Relaxed structures from a DFT study of Sn on Te's site in TeO2 (P41212)

They can include metastable forms and reference structures, such as a clean host or a free molecule. Learned potentials proposed many of the starting structures, and made any amorphous part.

A periodic cell (O32SnTe15, charge -2), relaxed in r2SCAN:
48
Lattice="-9.6885 0 0 0 -9.6885 0 -4.8443 -4.8443 7.7035" pbc="T T T"
Te -4.739 -9.522 0
Te -4.701 -4.7 0
Sn -0.002 -0.003 0
O -8.022 -6.068 0.515
O -3.104 -5.975 0.513
O -7.777 -1.237 0.456
O -3.135 -1.138 0.545
O -4.173 -8.383 1.4
O -8.957 -3.607 1.396
O -4.13 -3.567 1.395
O -8.981 -8.439 1.579
Te -7.537 -7.256 1.93
Te -2.536 -7.133 1.891
Te -7.357 -2.301 1.906
Te -2.55 -2.249 1.94
O -6.094 -10.326 2.444
O -10.866 -5.538 2.407
O -6.084 -5.436 2.392
O -11.07 -10.336 2.578
O -3.748 -11.477 3.329
O -8.556 -11.432 3.258
O -3.622 -6.556 3.303
O -8.47 -6.546 3.434
Te -4.992 -4.962 3.816
Te -9.807 -9.836 3.889
Te -4.969 -9.814 3.852
Te -9.8 -4.955 3.851
O -11.391 -3.624 4.27
O -6.631 -8.592 4.374
O -11.399 -8.465 4.402
O -6.587 -3.71 4.448
O -5.492 -6.224 5.128
O -10.281 -10.926 5.314
O -5.48 -10.937 5.262
O -10.382 -6.019 5.296
Te -12.102 -12.38 5.774
Te -7.145 -12.2 5.799
Te -11.976 -7.379 5.814
Te -7.092 -7.394 5.763
O -13.285 -4.136 6.123
O -13.227 -9.015 6.305
O -8.41 -8.975 6.309
O -8.452 -4.111 6.309
O -10.916 -12.867 7.189
O -6.08 -12.622 7.249
O -5.983 -7.979 7.159
O -10.817 -7.947 7.191
Te -14.366 -9.581 7.702

A periodic cell (O32SnTe15), relaxed in r2SCAN:
48
Lattice="-9.6885 0 0 0 -9.6885 0 -4.8443 -4.8443 7.7035" pbc="T T T"
Sn -9.456 -9.446 0.043
Te -9.54 -4.754 0.011
Te -4.695 -4.697 0
O -3.1 -1.162 0.43
O -7.969 -6.015 0.549
O -8.17 -1.272 0.454
O -3.131 -6.013 0.55
O -4.193 -8.442 1.406
O -4.147 -3.542 1.387
O -9.022 -3.653 1.46
O -8.943 -8.376 1.608
Te -7.483 -2.319 1.894
Te -2.552 -2.274 1.853
Te -7.427 -7.139 1.986
Te -2.597 -7.138 1.968
O -10.802 -10.292 2.177
O -10.95 -5.566 2.436
O -6.189 -10.37 2.453
O -6.081 -5.507 2.532
O -8.562 -11.489 3.334
O -3.629 -11.37 3.274
O -8.495 -6.56 3.43
O -3.708 -6.614 3.405
Te -9.808 -9.815 3.768
Te -5.024 -9.87 3.853
Te -9.847 -4.995 3.855
Te -4.968 -4.968 3.937
O -11.457 -8.55 4.292
O -11.452 -3.691 4.294
O -6.542 -8.494 4.42
O -6.643 -3.727 4.379
O -10.387 -10.944 5.142
O -5.515 -11.044 5.25
O -10.4 -6.114 5.269
O -5.469 -6 5.48
Te -12.017 -12.294 5.729
Te -11.981 -7.441 5.734
Te -7.158 -12.335 5.818
Te -7.121 -7.399 5.836
O -13.261 -4.111 6.145
O -8.508 -4.172 6.242
O -13.29 -9.031 6.293
O -8.396 -9.006 6.306
O -10.873 -12.82 7.155
O -10.861 -7.979 7.154
O -6.127 -13.025 7.27
O -6.016 -7.948 7.268
Te -9.605 -14.385 7.692

A periodic cell (O32SnTe15, charge -1, atomic moments summing to 0.8 μB), relaxed in r2SCAN:
48
Lattice="-9.6885 0 0 0 -9.6885 0 -4.8443 -4.8443 7.7035" pbc="T T T"
Sn -9.542 -9.537 0.006
Te -4.723 -9.533 0.002
Te -9.535 -4.719 0.006
Te -4.689 -4.687 0.007
O -8.011 -6.046 0.523
O -3.099 -5.99 0.523
O -7.951 -1.226 0.482
O -3.084 -1.125 0.512
O -4.171 -8.4 1.407
O -8.982 -3.615 1.431
O -4.129 -3.548 1.399
O -8.968 -8.406 1.582
Te -7.483 -7.197 1.943
Te -2.558 -7.131 1.925
Te -7.406 -2.301 1.916
Te -2.536 -2.246 1.925
O -10.902 -5.54 2.427
O -6.082 -5.462 2.43
O -10.961 -10.327 2.459
O -6.126 -10.337 2.452
O -8.544 -11.452 3.318
O -3.701 -11.431 3.32
O -3.662 -6.575 3.34
O -8.478 -6.551 3.422
Te -4.981 -4.952 3.844
Te -9.801 -9.824 3.874
Te -4.986 -9.827 3.858
Te -9.812 -4.966 3.854
O -11.404 -3.636 4.289
O -11.419 -8.505 4.379
O -6.588 -8.536 4.394
O -6.607 -3.691 4.396
O -5.498 -10.962 5.267
O -10.31 -10.933 5.282
O -10.381 -6.057 5.284
O -5.488 -6.108 5.26
Te -12.043 -12.327 5.769
Te -7.145 -12.247 5.8
Te -11.974 -7.397 5.791
Te -7.095 -7.374 5.79
O -13.251 -4.122 6.138
O -13.245 -9.009 6.309
O -8.395 -8.972 6.317
O -8.458 -4.136 6.283
O -10.888 -12.85 7.188
O -6.071 -12.786 7.236
O -10.837 -7.937 7.195
O -5.972 -7.924 7.202

A periodic cell (O32SnTe15), relaxed in r2SCAN:
48
Lattice="-9.6885 0 0 0 -9.6885 0 -4.8443 -4.8443 7.7035" pbc="T T T"
Te -9.549 -4.717 0.005
Sn -9.495 -9.398 0.276
O -3.11 -1.123 0.41
O -3.124 -5.986 0.544
O -7.951 -5.94 0.536
O -8.113 -1.19 0.515
O -4.218 -8.409 1.383
O -9.058 -3.577 1.429
O -4.117 -3.514 1.35
O -8.924 -8.215 1.728
Te -2.568 -2.275 1.789
Te -2.602 -7.138 1.946
Te -7.458 -2.311 1.896
Te -7.367 -7.026 1.985
O -10.678 -10.215 2.051
O -6.131 -10.405 2.425
O -10.902 -5.6 2.426
O -6.014 -5.374 2.422
O -3.582 -11.33 3.24
O -8.515 -11.46 3.35
O -3.71 -6.597 3.367
O -8.348 -6.381 3.463
Te -9.787 -9.832 3.776
Te -5.016 -9.872 3.854
Te -9.866 -4.971 3.872
Te -4.968 -4.97 3.928
O -11.47 -8.559 4.295
O -6.626 -8.594 4.388
O -11.597 -3.849 4.361
O -6.64 -3.759 4.419
O -10.491 -11.042 4.999
O -5.473 -11.079 5.234
O -10.335 -6.168 5.252
O -5.534 -6.15 5.299
Te -12.124 -12.368 5.74
Te -11.977 -7.431 5.724
Te -7.144 -12.343 5.844
Te -7.15 -7.416 5.763
O -8.549 -4.134 6.234
O -8.469 -9.05 6.26
O -13.324 -8.982 6.271
O -13.398 -4.125 6.278
O -10.93 -12.823 7.151
O -10.891 -7.981 7.173
O -6.083 -7.956 7.235
O -6.174 -13.033 7.334
Te -9.631 -14.373 7.685
Te -9.556 -9.552 7.699

A periodic cell (O32SnTe15), relaxed in r2SCAN:
48
Lattice="-9.6885 0 0 0 -9.6885 0 -4.8443 -4.8443 7.7035" pbc="T T T"
Te -9.539 -4.734 0.01
Te -4.687 -4.686 -0.001
O -3.107 -6.011 0.533
O -8.179 -1.257 0.455
O -3.091 -1.144 0.458
O -7.978 -6.022 0.552
O -4.181 -8.425 1.404
O -4.136 -3.547 1.394
O -9.018 -3.64 1.462
O -8.953 -8.376 1.616
Te -7.485 -2.301 1.899
Te -2.537 -2.257 1.879
Te -7.413 -7.128 1.99
Te -2.58 -7.133 1.954
O -10.86 -10.305 2.289
O -6.179 -10.36 2.448
O -10.935 -5.556 2.439
O -6.082 -5.498 2.501
O -8.555 -11.474 3.345
O -3.652 -11.391 3.292
O -8.477 -6.561 3.441
O -3.7 -6.603 3.381
Te -5.016 -9.861 3.85
Te -9.806 -9.799 3.802
Te -9.826 -4.982 3.852
Te -4.956 -4.961 3.902
O -11.445 -8.541 4.324
O -11.396 -3.622 4.261
O -6.543 -8.491 4.412
O -6.629 -3.708 4.357
O -10.337 -10.92 5.21
O -5.517 -11.02 5.256
O -10.404 -6.086 5.269
O -5.457 -6.007 5.425
Te -11.967 -12.251 5.713
Te -7.144 -12.327 5.805
Te -11.978 -7.423 5.752
Te -7.101 -7.381 5.827
O -13.211 -4.108 6.081
O -8.481 -4.174 6.244
O -13.269 -9.025 6.301
O -8.39 -8.978 6.31
O -6.096 -13.021 7.245
O -10.863 -12.819 7.151
O -10.854 -7.95 7.172
O -5.987 -7.935 7.247
Te -9.578 -14.383 7.693
Sn -14.226 -14.23 7.698

A periodic cell (O64SnTe31, charge -2), relaxed in r2SCAN:
96
Lattice="0 9.6885 -7.7035 9.6885 0 -7.7035 -9.6885 0 -7.7035" pbc="T T T"
O -1.394 8.97 -20.558
O 1.12 7.923 -19.812
Te -0.151 9.502 -19.266
Te 4.683 9.527 -19.23
O -1.74 6.008 -18.757
O -0.662 8.387 -17.816
O 4.149 8.393 -17.824
Te -2.272 7.122 -17.326
Te 2.528 7.069 -17.316
O -3.544 5.494 -16.803
O 1.245 5.47 -16.803
O -1.257 1.871 -15.885
O -1.162 6.597 -15.904
O 3.644 6.556 -15.883
Te 0.116 4.92 -15.393
Te -4.699 4.99 -15.407
O 1.605 3.576 -14.892
O -3.125 3.707 -14.851
O -7.819 8.429 -14.929
O -3.092 8.524 -14.91
O 1.718 8.481 -14.916
O 6.479 8.494 -14.854
O 5.506 6.04 -13.998
O -4.195 6.143 -14.01
O 0.676 6.05 -13.989
O 0.647 1.21 -13.799
Te 2.101 2.391 -13.485
Te -2.555 2.521 -13.51
Te -7.383 7.362 -13.49
Te -2.568 7.416 -13.486
Te 2.263 7.373 -13.489
Te 7.059 7.369 -13.46
O -1.216 4.091 -12.988
O 3.557 4.242 -13.013
O -1.305 9.028 -12.996
O 3.563 9 -12.996
O -6.103 4.103 -12.931
O -6.123 8.978 -12.934
O -3.646 3.067 -12.062
O 5.953 3.091 -12.104
O 5.903 7.842 -12.051
O -3.684 7.948 -12.057
O 1.138 7.935 -12.101
O 1.187 3.131 -11.975
Te 4.641 4.734 -11.604
Te 4.66 9.545 -11.564
Te -4.956 4.642 -11.507
Te -0.144 4.662 -11.547
Te -0.188 9.539 -11.548
O -6.557 1.191 -11.135
O -1.846 5.908 -11.06
O -1.752 1.143 -11.009
O 3.069 1.13 -11.029
O -6.596 5.958 -11.007
O 3.068 6.047 -11.047
O -0.721 8.299 -10.252
O 4.101 3.59 -10.177
O 8.977 3.57 -10.174
O -5.449 3.562 -10.095
O -0.691 3.568 -10.112
O 4.089 8.477 -10.12
Te -7.297 2.102 -9.623
Te -2.315 2.265 -9.62
Te 2.552 2.304 -9.645
Te 7.362 2.307 -9.619
Te -2.32 7.06 -9.648
Te 2.521 7.135 -9.598
O -3.635 0.675 -9.12
O 1.246 0.667 -9.108
O 6.077 0.65 -9.112
O -3.646 5.505 -9.111
O 1.268 5.488 -9.105
O -1.192 6.481 -8.256
O 3.709 6.566 -8.258
O -6.109 1.608 -8.218
O -1.204 1.721 -8.195
O 3.683 1.77 -8.232
Te -4.768 0.116 -7.718
Te 0.124 0.124 -7.704
Te 4.943 0.13 -7.707
Te -4.765 4.923 -7.704
Te 0.13 4.942 -7.7
Sn -0.052 9.637 -7.703
O -3.134 3.641 -7.228
O 1.768 3.68 -7.175
O -4.217 1.242 -6.306
O 0.667 1.243 -6.298
O 5.488 1.266 -6.3
O 0.65 6.074 -6.294
Te -2.621 2.528 -5.793
Te 2.303 2.551 -5.76
O -1.3 4.151 -5.284
O 1.126 3.068 -4.379
Te -0.163 4.684 -3.881
O -1.765 1.125 -3.299
O 1.213 0.647 -1.605

A periodic cell (O64SnTe31), relaxed in r2SCAN:
96
Lattice="0 9.6885 -7.7035 9.6885 0 -7.7035 -9.6885 0 -7.7035" pbc="T T T"
O -0.968 9.184 -21.085
O 1.137 7.926 -19.767
Te -0.083 9.593 -19.375
O -0.801 8.411 -18.105
O 4.115 8.396 -17.892
Te -2.29 7.102 -17.384
Te 2.539 7.104 -17.335
O -3.598 5.527 -16.788
O 1.274 5.491 -16.807
O -1.114 6.634 -15.992
O 3.689 6.586 -15.929
Te -4.707 4.992 -15.372
Te 0.151 5 -15.38
Sn 0.182 0.255 -15.15
O 6.593 8.533 -15.012
O -3.086 3.719 -14.869
O -8.158 8.448 -14.899
O -3.055 8.565 -14.887
O 1.751 8.556 -14.859
O 1.755 3.758 -14.845
O -4.196 6.137 -13.979
O 0.638 6.168 -13.983
O 5.568 6.166 -14.025
O 0.755 1.48 -13.723
Te 7.11 7.389 -13.613
Te -2.563 2.567 -13.47
Te -7.476 7.365 -13.499
Te -2.569 7.415 -13.479
Te 2.275 7.407 -13.465
Te 2.323 2.632 -13.426
O -6.129 4.141 -12.957
O 3.702 4.3 -13.008
O -6.178 8.996 -13.022
O 3.613 8.985 -12.983
O -1.195 4.119 -12.941
O -1.231 8.937 -12.898
O 6.158 8.09 -12.157
O -3.693 3.098 -12.066
O -3.711 7.959 -12.083
O 6.012 3.061 -12.022
O 1.201 7.934 -12.003
O 1.354 3.286 -11.932
Te -5.047 9.525 -11.601
Te 4.691 9.572 -11.553
Te 9.517 4.616 -11.484
Te -5.018 4.68 -11.516
Te -0.114 4.729 -11.523
Te 4.74 4.711 -11.512
Te -0.132 9.504 -11.473
O -1.735 1.179 -11.159
O 3.043 1.142 -11.054
O -6.644 5.987 -11.061
O 7.889 5.876 -11.025
O -1.758 6.001 -11.027
O 3.105 5.963 -10.999
O 4.162 3.535 -10.15
O 4.225 8.359 -10.187
O 9.02 3.451 -10.08
O -5.524 3.565 -10.116
O -0.647 3.57 -10.131
O -0.645 8.395 -10.027
Te -2.262 2.264 -9.692
Te 7.375 2.141 -9.575
Te -7.237 2.161 -9.591
Te 2.542 2.281 -9.642
Te -2.294 7.13 -9.62
Te 2.574 7.132 -9.627
O 5.979 0.648 -9.204
O -3.595 0.685 -9.157
O 1.254 0.643 -9.128
O -8.503 0.705 -9.127
O -3.583 5.506 -9.111
O 1.234 5.553 -9.079
O -1.167 1.712 -8.266
O -6.066 1.659 -8.196
O 3.653 1.731 -8.207
O -1.22 6.582 -8.158
O 3.662 6.612 -8.18
O 8.349 1.433 -8.099
Te -4.692 0.134 -7.722
Te 0.137 0.137 -7.702
Te 4.92 0.141 -7.717
Te -4.706 4.975 -7.705
Te 0.129 4.96 -7.679
O -3.102 3.706 -7.154
O 1.732 3.696 -7.173
O -4.198 1.275 -6.312
O 0.638 1.282 -6.304
O 5.519 1.258 -6.329
O 0.628 6.055 -6.224
Te -2.58 2.543 -5.762
Te 2.27 2.558 -5.764
O -1.262 4.093 -5.23
O 1.15 3.046 -4.335
O -1.784 1.055 -3.302
O 3.057 1.082 -3.327

A periodic cell (O64SnTe31, charge -1, atomic moments summing to 0.8 μB), relaxed in r2SCAN:
96
Lattice="0 9.6885 -7.7035 9.6885 0 -7.7035 -9.6885 0 -7.7035" pbc="T T T"
O -1.283 9.014 -20.691
O 1.126 7.919 -19.782
Te -0.144 9.533 -19.274
O -1.754 5.983 -18.743
O -0.694 8.407 -17.859
O 4.146 8.395 -17.853
Te -2.285 7.118 -17.332
Te 2.541 7.094 -17.331
O -3.575 5.508 -16.813
O 1.253 5.491 -16.807
O -1.164 6.594 -15.918
O 3.668 6.574 -15.912
Te -4.706 4.981 -15.407
Te 0.126 4.959 -15.394
O 1.668 3.636 -14.886
O -3.105 3.685 -14.886
O -7.972 8.442 -14.925
O -3.095 8.522 -14.896
O 1.727 8.508 -14.895
O 6.567 8.515 -14.906
O -4.18 6.111 -14.001
O 0.668 6.088 -13.986
O 5.518 6.097 -14.007
O 0.677 1.268 -13.834
Te -2.561 2.542 -13.49
Te 2.175 2.473 -13.471
Te -7.434 7.37 -13.49
Te -2.571 7.402 -13.481
Te 2.267 7.39 -13.477
Te 7.113 7.397 -13.488
O -6.124 4.141 -12.96
O -1.254 4.139 -12.96
O 3.56 4.205 -12.984
O -6.145 8.994 -12.975
O -1.283 8.995 -12.953
O 3.577 8.998 -12.989
O -3.686 3.075 -12.077
O 5.969 3.075 -12.078
O -3.707 7.933 -12.071
O 1.149 7.936 -12.063
O 5.992 7.924 -12.077
O 1.175 3.123 -11.991
Te 4.667 4.7 -11.577
Te -5.014 9.523 -11.562
Te 4.687 9.55 -11.569
Te -4.989 4.667 -11.534
Te -0.138 4.687 -11.542
Te 9.523 4.674 -11.549
Te -0.155 9.545 -11.54
O -6.563 1.177 -11.12
O 3.071 1.131 -11.037
O -1.751 1.151 -11.047
O -6.612 5.971 -11.033
O -1.762 5.994 -11.034
O 3.077 6.005 -11.034
O 8.994 3.546 -10.134
O -5.484 3.562 -10.126
O -0.691 3.579 -10.12
O 4.141 3.567 -10.149
O -0.674 8.409 -10.122
O 4.14 8.436 -10.149
Te -7.213 2.175 -9.639
Te -2.297 2.267 -9.633
Te 2.553 2.276 -9.631
Te 7.371 2.255 -9.62
Te -2.29 7.113 -9.621
Te 2.543 7.127 -9.62
O -3.597 0.667 -9.123
O 1.253 0.662 -9.111
O 6.062 0.651 -9.144
O -3.588 5.517 -9.103
O 1.258 5.512 -9.101
O -6.048 1.67 -8.225
O -1.178 1.727 -8.216
O 3.673 1.734 -8.212
O 8.445 1.717 -8.187
O -1.171 6.568 -8.205
O 3.688 6.584 -8.224
Sn -9.573 0.115 -7.704
Te -4.728 0.125 -7.717
Te 0.128 0.127 -7.704
Te 4.963 0.126 -7.708
Te -4.725 4.962 -7.704
Te 0.127 4.962 -7.7
O -3.115 3.665 -7.199
O 1.734 3.67 -7.195
O -4.196 1.25 -6.303
O 0.663 1.25 -6.295
O 5.514 1.255 -6.306
O 0.652 6.059 -6.262
Te -2.595 2.54 -5.779
Te 2.275 2.552 -5.775
O -1.295 4.146 -5.257
O 1.129 3.069 -4.371
O -1.768 1.128 -3.329
O 1.272 0.676 -1.572

A periodic cell (O32SnTe15), relaxed in r2SCAN:
48
Lattice="-9.6885 0 0 0 -9.6885 0 -4.8443 -4.8443 7.7035" pbc="T T T"
Te -9.559 -4.766 0.015
Te -4.711 -4.715 0.004
Sn -9.457 -9.434 0.071
O -3.115 -1.171 0.443
O -3.14 -6.029 0.546
O -8.186 -1.277 0.465
O -7.989 -6.031 0.557
O -4.208 -8.451 1.408
O -4.156 -3.559 1.389
O -9.038 -3.662 1.46
O -8.963 -8.376 1.645
Te -7.499 -2.332 1.898
Te -2.564 -2.286 1.86
Te -2.608 -7.156 1.965
Te -7.428 -7.135 2.002
O -10.816 -10.305 2.191
O -10.957 -5.581 2.438
O -6.199 -10.388 2.452
O -6.098 -5.504 2.514
O -8.576 -11.502 3.34
O -3.646 -11.386 3.281
O -8.49 -6.554 3.449
O -3.725 -6.625 3.393
Te -9.82 -9.83 3.781
Te -5.041 -9.882 3.856
Te -9.864 -5.004 3.862
Te -4.986 -4.984 3.933
O -11.473 -8.567 4.302
O -11.478 -3.708 4.296
O -6.574 -8.519 4.414
O -6.654 -3.739 4.381
O -10.402 -10.967 5.151
O -5.535 -11.054 5.255
O -10.417 -6.126 5.273
O -5.493 -6.043 5.442
Te -12.032 -12.307 5.732
Te -11.995 -7.457 5.74
Te -7.17 -12.349 5.823
Te -7.137 -7.414 5.832
O -8.515 -4.192 6.248
O -13.285 -4.129 6.152
O -13.301 -9.049 6.299
O -8.418 -9.023 6.307
O -10.889 -12.838 7.156
O -10.878 -7.987 7.166
O -6.137 -13.028 7.278
O -6.032 -7.966 7.261
Te -9.617 -14.401 7.695

A periodic cell (O32SnTe15), relaxed in HSE06:
48
Lattice="-9.6885 0 0 0 -9.6885 0 -4.8443 -4.8443 7.7035" pbc="T T T"
Sn -9.501 -9.388 0.327
O -3.131 -1.125 0.414
O -3.125 -5.985 0.548
O -7.936 -5.913 0.534
O -8.154 -1.182 0.536
O -4.105 -3.526 1.345
O -4.211 -8.399 1.374
O -9.053 -3.579 1.427
O -8.93 -8.159 1.713
Te -2.61 -2.279 1.78
Te -2.603 -7.122 1.949
Te -7.49 -2.299 1.901
O -10.637 -10.189 2.041
Te -7.386 -6.998 1.984
O -6.135 -10.416 2.431
O -10.906 -5.607 2.433
O -5.99 -5.371 2.419
O -3.588 -11.329 3.226
O -8.519 -11.468 3.36
O -3.695 -6.581 3.365
O -8.343 -6.339 3.455
Te -9.796 -9.831 3.776
Te -5.039 -9.886 3.857
Te -9.889 -4.971 3.875
Te -4.975 -4.989 3.929
O -11.444 -8.537 4.275
O -6.615 -8.603 4.387
O -11.612 -3.859 4.372
O -6.624 -3.771 4.429
O -10.525 -11.014 4.973
O -5.479 -11.082 5.232
O -10.345 -6.164 5.25
O -5.54 -6.172 5.277
Te -11.952 -7.447 5.716
Te -12.142 -12.406 5.759
Te -7.126 -7.433 5.759
Te -7.126 -12.385 5.853
O -8.554 -4.125 6.234
O -13.314 -8.974 6.269
O -8.458 -9.05 6.266
O -13.393 -4.115 6.338
O -10.926 -12.833 7.144
O -10.876 -8.004 7.152
O -6.071 -7.979 7.216
O -6.18 -13.099 7.333
Te -9.623 -14.351 7.69
Te -9.54 -9.552 7.688
Te -14.367 -9.549 7.701

A periodic cell (O32SnTe15, charge -1, net moment 1 μB), relaxed in HSE06:
48
Lattice="-9.6885 0 0 0 -9.6885 0 -4.8443 -4.8443 7.7035" pbc="T T T"
Sn -9.525 -9.522 0.006
Te -4.707 -9.516 0
Te -9.52 -4.705 0.009
Te -4.67 -4.669 0.007
O -8.021 -6.043 0.528
O -3.109 -5.991 0.524
O -7.965 -1.224 0.483
O -3.094 -1.125 0.515
O -4.159 -8.4 1.401
O -8.973 -3.614 1.431
O -4.119 -3.547 1.398
O -8.96 -8.4 1.571
Te -7.504 -7.181 1.947
Te -2.572 -7.114 1.925
Te -7.43 -2.28 1.915
Te -2.551 -2.23 1.924
O -10.904 -5.55 2.431
O -6.078 -5.467 2.433
O -6.126 -10.35 2.452
O -10.959 -10.34 2.46
O -8.544 -11.44 3.317
O -3.7 -11.417 3.316
O -3.661 -6.565 3.337
O -8.482 -6.54 3.42
Te -4.996 -4.969 3.843
Te -9.816 -9.84 3.873
Te -5.003 -9.843 3.857
Te -9.831 -4.984 3.857
O -11.392 -3.638 4.295
O -11.41 -8.505 4.382
O -6.575 -8.538 4.397
O -6.595 -3.693 4.397
O -5.51 -10.964 5.263
O -10.315 -10.925 5.281
O -10.394 -6.059 5.284
O -5.501 -6.108 5.257
Te -12.027 -12.344 5.767
Te -7.13 -12.267 5.798
Te -11.96 -7.413 5.791
Te -7.076 -7.394 5.791
O -13.245 -4.114 6.147
O -13.246 -9 6.314
O -8.394 -8.962 6.319
O -8.457 -4.127 6.285
O -10.887 -12.861 7.185
O -6.07 -12.804 7.23
O -10.837 -7.947 7.194
O -5.971 -7.934 7.201

A periodic cell (O32SnTe15, charge -2), relaxed in HSE06:
48
Lattice="-9.6885 0 0 0 -9.6885 0 -4.8443 -4.8443 7.7035" pbc="T T T"
Sn -9.681 -9.68 0
Te -4.728 -9.51 -0.001
Te -9.51 -4.728 0.001
Te -4.681 -4.681 0
O -8.032 -6.068 0.52
O -3.115 -5.976 0.514
O -7.788 -1.244 0.456
O -3.141 -1.133 0.552
O -4.166 -8.385 1.395
O -8.948 -3.612 1.393
O -4.114 -3.564 1.392
O -8.968 -8.433 1.567
Te -7.55 -7.242 1.932
Te -2.555 -7.12 1.888
Te -7.376 -2.291 1.9
Te -2.565 -2.228 1.946
O -6.097 -10.343 2.446
O -10.871 -5.551 2.411
O -6.073 -5.434 2.391
O -11.063 -10.347 2.585
O -3.748 -11.461 3.329
O -8.557 -11.422 3.251
O -3.623 -6.546 3.299
O -8.475 -6.535 3.425
Te -5.003 -4.968 3.81
Te -9.813 -9.846 3.896
Te -4.988 -9.833 3.852
Te -9.822 -4.977 3.852
O -11.38 -3.629 4.278
O -6.616 -8.591 4.375
O -11.39 -8.466 4.405
O -6.577 -3.712 4.453
O -5.503 -6.218 5.121
O -10.279 -10.916 5.314
O -5.497 -10.94 5.259
O -10.396 -6.025 5.294
Te -12.087 -12.394 5.771
Te -7.134 -12.219 5.804
Te -11.963 -7.398 5.816
Te -7.073 -7.407 5.758
O -13.278 -4.124 6.136
O -13.228 -9.008 6.31
O -8.407 -8.959 6.312
O -8.457 -4.102 6.311
O -10.914 -12.877 7.184
O -6.088 -12.632 7.248
O -10.819 -7.958 7.19
O -5.978 -7.985 7.152

A periodic cell (O32SnTe15), relaxed in DD-RSH-CAM:
48
Lattice="-9.6885 0 0 0 -9.6885 0 -4.8443 -4.8443 7.7035" pbc="T T T"
Sn -9.502 -9.366 0.378
O -3.158 -1.109 0.447
O -3.129 -5.949 0.582
O -7.919 -5.848 0.568
O -8.162 -1.149 0.585
O -4.194 -8.363 1.332
O -4.106 -3.516 1.319
O -9.049 -3.547 1.404
O -8.937 -8.074 1.683
Te -2.672 -2.28 1.779
Te -7.516 -2.281 1.907
O -10.605 -10.148 2.031
Te -2.618 -7.089 1.951
Te -7.412 -6.954 1.986
O -5.992 -5.368 2.433
O -6.168 -10.426 2.462
O -10.932 -5.615 2.459
O -3.645 -11.346 3.202
O -8.538 -11.466 3.348
O -3.708 -6.568 3.345
O -8.358 -6.286 3.434
Te -9.809 -9.845 3.763
Te -5.078 -9.916 3.868
Te -9.919 -4.983 3.877
Te -4.992 -5.022 3.932
O -11.414 -8.533 4.269
O -6.61 -8.645 4.418
O -11.626 -3.907 4.415
O -6.61 -3.815 4.461
O -10.588 -11.029 4.885
O -5.5 -11.112 5.215
O -10.347 -6.18 5.225
O -5.557 -6.227 5.225
Te -11.904 -7.468 5.706
Te -12.148 -12.451 5.773
Te -7.101 -7.471 5.762
Te -7.11 -12.44 5.863
O -8.538 -4.137 6.248
O -8.409 -9.062 6.299
O -13.271 -8.955 6.296
O -13.364 -4.108 6.412
O -10.882 -12.83 7.097
O -10.813 -8.03 7.096
O -6.032 -7.983 7.19
O -6.175 -13.152 7.311
Te -9.614 -14.322 7.689
Te -14.332 -9.519 7.698
Te -9.513 -9.546 7.679

A periodic cell (O32SnTe15, charge -1, net moment 1 μB), relaxed in DD-RSH-CAM:
48
Lattice="-9.6885 0 0 0 -9.6885 0 -4.8443 -4.8443 7.7035" pbc="T T T"
Sn -9.495 -9.492 0.006
Te -4.684 -9.491 0
Te -9.494 -4.682 0.009
Te -4.644 -4.642 0.007
O -7.979 -1.203 0.509
O -3.106 -1.099 0.544
O -8.03 -6.012 0.559
O -3.118 -5.964 0.551
O -4.149 -8.373 1.375
O -8.967 -3.59 1.406
O -4.111 -3.523 1.375
O -8.953 -8.37 1.546
Te -7.528 -7.157 1.946
Te -2.596 -7.088 1.926
Te -7.459 -2.259 1.918
Te -2.577 -2.206 1.927
O -10.986 -10.353 2.486
O -6.152 -10.367 2.478
O -10.928 -5.562 2.457
O -6.096 -5.477 2.46
O -8.571 -11.428 3.293
O -3.726 -11.406 3.293
O -3.683 -6.552 3.315
O -8.507 -6.528 3.395
Te -5.018 -4.993 3.849
Te -9.841 -9.862 3.867
Te -5.03 -9.871 3.856
Te -9.854 -5.007 3.858
O -11.38 -3.663 4.321
O -6.564 -8.564 4.42
O -11.397 -8.527 4.404
O -6.583 -3.72 4.421
O -5.526 -10.99 5.237
O -5.515 -6.135 5.231
O -10.325 -10.943 5.254
O -10.405 -6.083 5.258
Te -12.004 -12.368 5.768
Te -7.108 -12.295 5.796
Te -11.934 -7.437 5.79
Te -7.051 -7.42 5.788
O -13.215 -4.107 6.172
O -13.219 -8.989 6.34
O -8.37 -8.953 6.341
O -8.432 -4.121 6.309
O -10.857 -12.871 7.154
O -6.049 -12.818 7.203
O -10.81 -7.956 7.166
O -5.946 -7.947 7.172

A periodic cell (O32SnTe15, charge -2), relaxed in DD-RSH-CAM:
48
Lattice="-9.6885 0 0 0 -9.6885 0 -4.8443 -4.8443 7.7035" pbc="T T T"
Sn -9.656 -9.655 0
Te -4.708 -9.482 0.001
Te -9.482 -4.708 0
Te -4.659 -4.659 0
O -8.033 -6.031 0.547
O -3.117 -5.952 0.542
O -7.794 -1.247 0.48
O -3.155 -1.1 0.588
O -4.162 -8.353 1.367
O -8.944 -3.596 1.372
O -4.106 -3.539 1.365
O -8.959 -8.399 1.519
Te -7.578 -7.215 1.922
Te -2.577 -7.097 1.891
Te -7.401 -2.283 1.91
Te -2.584 -2.202 1.948
O -10.902 -5.56 2.443
O -6.074 -5.429 2.417
O -6.127 -10.364 2.476
O -11.091 -10.363 2.609
O -8.592 -11.405 3.22
O -3.769 -11.45 3.305
O -3.645 -6.537 3.279
O -8.506 -6.529 3.387
Te -5.019 -4.989 3.821
Te -9.835 -9.863 3.883
Te -5.014 -9.858 3.852
Te -9.843 -4.999 3.852
O -11.373 -3.661 4.317
O -6.605 -8.613 4.399
O -11.381 -8.488 4.426
O -6.561 -3.747 4.484
O -5.52 -6.246 5.096
O -5.519 -10.971 5.228
O -10.274 -10.917 5.288
O -10.404 -6.058 5.261
Te -12.06 -12.422 5.782
Te -7.127 -12.244 5.794
Te -11.942 -7.42 5.813
Te -7.045 -7.429 5.757
O -13.245 -4.115 6.185
O -13.196 -9.005 6.337
O -8.384 -8.95 6.339
O -8.441 -4.098 6.333
O -5.944 -7.999 7.117
O -10.876 -12.878 7.158
O -6.092 -12.638 7.224
O -10.795 -7.96 7.162
